Relaxed structures: Fe3Ga

In Fe3Ga, one Ga atom in 8 was replaced by In, Hg or Pb. All runs used one cell of 32 atoms, in which the atoms and the lattice relaxed.

Fe3Ga (Pm-3m), spin-polarized, relaxed in HSE06:
{"group": "Pm-3m", "cell": {"a": 3.705}, "sites": [["Fe", "3c", 0, 0.5, 0.5], ["Ga", "1a", 0, 0, 0]]}

In substituting for Ga in Fe3Ga (Pm-3m), 1 in 8, spin-polarized, relaxed in r2SCAN:
{"group": "Pm-3m", "cell": {"a": 7.327}, "sites": [["Fe", "12i", 0, 0.2557, 0.2557], ["Fe", "12j", 0.2516, 0.2516, 0.5], ["Ga", "1b", 0.5, 0.5, 0.5], ["Ga", "3c", 0, 0.5, 0.5], ["Ga", "3d", 0, 0, 0.5], ["In", "1a", 0, 0, 0]]}

In substituting for Ga in Fe3Ga (Pm-3m), 1 in 8, spin-polarized, relaxed in PBEsol:
{"group": "Pm-3m", "cell": {"a": 7.239}, "sites": [["Fe", "12i", 0, 0.2556, 0.2556], ["Fe", "12j", 0.2514, 0.2514, 0.5], ["Ga", "1b", 0.5, 0.5, 0.5], ["Ga", "3c", 0, 0.5, 0.5], ["Ga", "3d", 0, 0, 0.5], ["In", "1a", 0, 0, 0]]}

In substituting for Ga in Fe3Ga (Pm-3m), 1 in 8, spin-polarized, relaxed in r2SCAN+rVV10:
{"group": "Pm-3m", "cell": {"a": 7.302}, "sites": [["Fe", "12i", 0, 0.2556, 0.2556], ["Fe", "12j", 0.2516, 0.2516, 0.5], ["Ga", "1b", 0.5, 0.5, 0.5], ["Ga", "3c", 0, 0.5, 0.5], ["Ga", "3d", 0, 0, 0.5], ["In", "1a", 0, 0, 0]]}

In substituting for Ga in Fe3Ga (Pm-3m), 1 in 8, spin-polarized, relaxed in HSE06:
{"group": "Pm-3m", "cell": {"a": 7.5}, "sites": [["Fe", "12i", 0, 0.2578, 0.2578], ["Fe", "12j", 0.2528, 0.2528, 0.5], ["Ga", "1b", 0.5, 0.5, 0.5], ["Ga", "3c", 0, 0.5, 0.5], ["Ga", "3d", 0, 0, 0.5], ["In", "1a", 0, 0, 0]]}

Hg substituting for Ga in Fe3Ga (Pm-3m), 1 in 8, spin-polarized, relaxed in r2SCAN:
{"group": "Pm-3m", "cell": {"a": 7.331}, "sites": [["Fe", "12i", 0, 0.2563, 0.2563], ["Fe", "12j", 0.2517, 0.2517, 0.5], ["Ga", "1b", 0.5, 0.5, 0.5], ["Ga", "3c", 0, 0.5, 0.5], ["Ga", "3d", 0, 0, 0.5], ["Hg", "1a", 0, 0, 0]]}

Hg substituting for Ga in Fe3Ga (Pm-3m), 1 in 8, spin-polarized, relaxed in PBEsol:
{"group": "Pm-3m", "cell": {"a": 7.24}, "sites": [["Fe", "12i", 0, 0.2561, 0.2561], ["Fe", "12j", 0.2514, 0.2514, 0.5], ["Ga", "1b", 0.5, 0.5, 0.5], ["Ga", "3c", 0, 0.5, 0.5], ["Ga", "3d", 0, 0, 0.5], ["Hg", "1a", 0, 0, 0]]}

Hg substituting for Ga in Fe3Ga (Pm-3m), 1 in 8, spin-polarized, relaxed in r2SCAN+rVV10:
{"group": "Pm-3m", "cell": {"a": 7.305}, "sites": [["Fe", "12i", 0, 0.2562, 0.2562], ["Fe", "12j", 0.2517, 0.2517, 0.5], ["Ga", "1b", 0.5, 0.5, 0.5], ["Ga", "3c", 0, 0.5, 0.5], ["Ga", "3d", 0, 0, 0.5], ["Hg", "1a", 0, 0, 0]]}

Hg substituting for Ga in Fe3Ga (Pm-3m), 1 in 8, spin-polarized, relaxed in HSE06:
{"group": "Pm-3m", "cell": {"a": 7.506}, "sites": [["Fe", "12i", 0, 0.2581, 0.2581], ["Fe", "12j", 0.2526, 0.2526, 0.5], ["Ga", "1b", 0.5, 0.5, 0.5], ["Ga", "3c", 0, 0.5, 0.5], ["Ga", "3d", 0, 0, 0.5], ["Hg", "1a", 0, 0, 0]]}

Pb substituting for Ga in Fe3Ga (Pm-3m), 1 in 8, spin-polarized, relaxed in r2SCAN:
{"group": "Pm-3m", "cell": {"a": 7.353}, "sites": [["Fe", "12i", 0, 0.2579, 0.2579], ["Fe", "12j", 0.2517, 0.2517, 0.5], ["Ga", "1b", 0.5, 0.5, 0.5], ["Ga", "3c", 0, 0.5, 0.5], ["Ga", "3d", 0, 0, 0.5], ["Pb", "1a", 0, 0, 0]]}

Pb substituting for Ga in Fe3Ga (Pm-3m), 1 in 8, spin-polarized, relaxed in PBEsol:
{"group": "Pm-3m", "cell": {"a": 7.256}, "sites": [["Fe", "12i", 0, 0.2575, 0.2575], ["Fe", "12j", 0.2516, 0.2516, 0.5], ["Ga", "1b", 0.5, 0.5, 0.5], ["Ga", "3c", 0, 0.5, 0.5], ["Ga", "3d", 0, 0, 0.5], ["Pb", "1a", 0, 0, 0]]}

Pb substituting for Ga in Fe3Ga (Pm-3m), 1 in 8, spin-polarized, relaxed in r2SCAN+rVV10:
{"group": "Pm-3m", "cell": {"a": 7.324}, "sites": [["Fe", "12i", 0, 0.2578, 0.2578], ["Fe", "12j", 0.2517, 0.2517, 0.5], ["Ga", "1b", 0.5, 0.5, 0.5], ["Ga", "3c", 0, 0.5, 0.5], ["Ga", "3d", 0, 0, 0.5], ["Pb", "1a", 0, 0, 0]]}

Pb substituting for Ga in Fe3Ga (Pm-3m), 1 in 8, spin-polarized, relaxed in HSE06:
{"group": "Pm-3m", "cell": {"a": 7.511}, "sites": [["Fe", "12i", 0, 0.2599, 0.2599], ["Fe", "12j", 0.253, 0.253, 0.5], ["Ga", "1b", 0.5, 0.5, 0.5], ["Ga", "3c", 0, 0.5, 0.5], ["Ga", "3d", 0, 0, 0.5], ["Pb", "1a", 0, 0, 0]]}
